Computed properties of TiTaCu2 (P4/mmm)

This crystal was built from TiTaRu2 (P4/mmm; itself made from TiRu by substitution) by replacing Ru by Cu.

The geometry is from PBEsol (our DFT code, 420 eV cutoff) under symmetry constraints. Values from the machine-learned potential PET-OMat-S and LDA (VASP) follow a separate relaxation.

Computing times, on virtual CPUs of a shared Intel Xeon (Granite Rapids) server
Method | k-points | One run
PBEsol (our DFT code) | 12×12×6 | 1.8 min on 1 CPU
LDA (VASP) | 12×12×6 | not given
PET-OMat-S | n/a | under 1 s on 1 CPU
One run is the wall time to compute the 4-atom cell from scratch, at fixed geometry with those k-points, plus any analysis of its bands, orbitals and charges, which differs between methods.

A machine-learned potential finds that this structure, once disturbed, distorts and gains at least 12 meV per atom. The plasma energy is the unscreened one, from the bands' slopes on the Fermi surface, which was sampled on a fine grid of its own, and not on the k-mesh. It is not the plasmon's energy, which is shifted by transitions between bands. Among metals that have been measured, Drude fits to optical data mostly come within 10% of such values for simple and noble metals. They are up to about 40% lower for transition metals and their compounds, and lower still for strongly correlated ones. The mean over directions is a root mean square. Spin-orbit coupling can matter with Ta: in tests on metals with 5d elements, it lowered the plasma energy by 5% typically and 17% at most. The spins were started parallel, and another order may lie lower.

Tetragonal, P4/mmm (No. 123), with a = 2.996 Å, c = 6.333 Å
Ti 1b (0, 0, 1/2)
Cu 2h (1/2, 1/2, 0.270)
Ta 1a (0, 0, 0)

Property | PBEsol | PET-OMat-S | LDA
Formation energy (eV/atom) | 0.053 | 0.055 | 0.061
Spin moment per atom (μB) | 0.09 | n/a | 0.00
Volume per atom (Å³) | 14.21 | 14.73 | 13.83
Drude plasma energy (mean over directions), in eV | 3.90 | n/a | n/a

It has no band gap in PBEsol, and the states at the Fermi level are mainly Ti d and Ta d.

At 0 K, PBEsol finds no imaginary vibration at the zone centre, though PET-OMat-S finds it unstable, with imaginary vibration in a supercell of 16 atoms (down to 49i cm⁻¹). In PBEsol it is unstable against its elements.